Relaxed structures: YIrAsO

One point defect at a time was put into YIrAsO: Ir vacancy; N interstitial. The perfect cell has 32 atoms. Its lattice was held, and the atoms relaxed.

YIrAsO (P4/nmm), relaxed in r2SCAN:
{"group": "P4/nmm", "origin": 2, "cell": {"a": 4.007, "c": 8.144}, "sites": [["As", "2c", 0.25, 0.25, 0.8263], ["Ir", "2a", 0.25, 0.75, 0], ["O", "2b", 0.25, 0.75, 0.5], ["Y", "2c", 0.25, 0.25, 0.3706]]}

YIrAsO (P4/nmm), relaxed in PBEsol:
{"group": "P4/nmm", "origin": 2, "cell": {"a": 3.991, "c": 7.983}, "sites": [["As", "2c", 0.25, 0.25, 0.8218], ["Ir", "2a", 0.25, 0.75, 0], ["O", "2b", 0.25, 0.75, 0.5], ["Y", "2c", 0.25, 0.25, 0.3692]]}

A neutral Ir vacancy in YIrAsO (P4/nmm), 32-atom cell, relaxed in r2SCAN:
{"group": "I-4m2", "cell": {"a": 8.014, "c": 16.288}, "sites": [["As", "8i", 0, 0.2291, 0.0789], ["As", "8i", 0, 0.2549, 0.585], ["Ir", "2b", 0, 0, 0.5], ["Ir", "4f", 0, 0.5, 0.0091], ["Ir", "8g", 0.2488, 0.2488, 0.5], ["O", "2c", 0, 0.5, 0.25], ["O", "2d", 0, 0.5, 0.75], ["O", "4e", 0, 0, 0.2549], ["O", "8h", 0.248, 0.252, 0.25], ["Y", "8i", 0, 0.2465, 0.8128], ["Y", "8i", 0, 0.255, 0.3171]]}

A neutral Ir vacancy in YIrAsO (P4/nmm), 32-atom cell, relaxed in PBEsol:
{"group": "I-4m2", "cell": {"a": 7.983, "c": 15.966}, "sites": [["As", "8i", 0, 0.2264, 0.0797], ["As", "8i", 0, 0.2545, 0.5877], ["Ir", "2b", 0, 0, 0.5], ["Ir", "4f", 0, 0.5, 0.0085], ["Ir", "8g", 0.2479, 0.2479, 0.5], ["O", "2c", 0, 0.5, 0.25], ["O", "2d", 0, 0.5, 0.75], ["O", "4e", 0, 0, 0.2552], ["O", "8h", 0.2477, 0.2523, 0.25], ["Y", "8i", 0, 0.2464, 0.8133], ["Y", "8i", 0, 0.2554, 0.3179]]}

A neutral N interstitial in YIrAsO (P4/nmm), 32-atom cell, relaxed in r2SCAN:
33
Lattice="0 8.0141 0 -8.0141 0 0 4.0071 4.0071 8.1441" pbc="T T T"
Ir -4.048 4.085 0.006
Ir -2.021 6.113 0.006
N -0.988 3.052 1.199
As -4.005 2.037 1.302
As 0.027 6.069 1.302
As -4.024 6.088 1.373
As 0.263 1.801 1.656
Y -5.943 4.008 3.05
Y -1.986 4.05 3.017
Y -5.933 7.997 3.023
Y -1.944 8.007 3.05
O -1.962 2.027 4.015
O 0.038 4.026 4.015
O -3.973 4.027 4.067
O -5.956 6.025 4.061
O -1.963 6.037 4.067
O -3.96 8.02 4.061
O 0.076 7.97 4.074
O -5.906 10.002 4.074
Y 0.057 10.021 5.038
Y -3.957 6.021 5.123
Y 0.052 6.003 5.13
Y -3.939 10.026 5.13
As 1.996 3.987 6.546
As -1.923 8.082 6.546
As 1.94 8.138 6.735
As -2.038 4.102 6.751
Ir 1.955 5.995 7.922
Ir -3.931 8.123 7.922
Ir 0.002 4.057 8.055
Ir 3.925 4.118 8.111
Ir -2.054 6.154 8.111
Ir -1.992 10.076 8.055

A neutral N interstitial in YIrAsO (P4/nmm), 32-atom cell, relaxed in PBEsol:
33
Lattice="0 7.9826 0 -7.9826 0 0 3.9913 3.9913 7.9831" pbc="T T T"
Ir -4.026 4.061 -0.001
Ir -2.005 6.082 -0.001
N -0.997 3.053 1.168
As -3.985 2.028 1.32
As 0.029 6.041 1.32
As -4.001 6.057 1.375
As 0.254 1.802 1.655
Y -5.906 7.962 2.94
Y -5.923 3.998 2.977
Y -1.992 4.048 2.963
Y -1.942 7.979 2.977
O -1.958 2.023 3.933
O 0.033 4.014 3.933
O -3.965 4.016 3.995
O -5.935 6.004 3.98
O -1.959 6.021 3.995
O 0.077 7.941 3.985
O -3.947 7.991 3.98
O -5.884 9.962 3.985
Y 0.055 9.984 4.945
Y -3.949 6.005 5.038
Y 0.051 5.984 5.039
Y -3.928 9.988 5.039
As 1.995 3.965 6.385
As -1.909 8.044 6.385
As -2.026 4.082 6.58
As 1.941 8.098 6.562
Ir 1.949 5.965 7.767
Ir -3.909 8.09 7.767
Ir 0.006 4.039 7.896
Ir -1.983 10.033 7.896
Ir 3.919 4.095 7.957
Ir -2.039 6.12 7.957
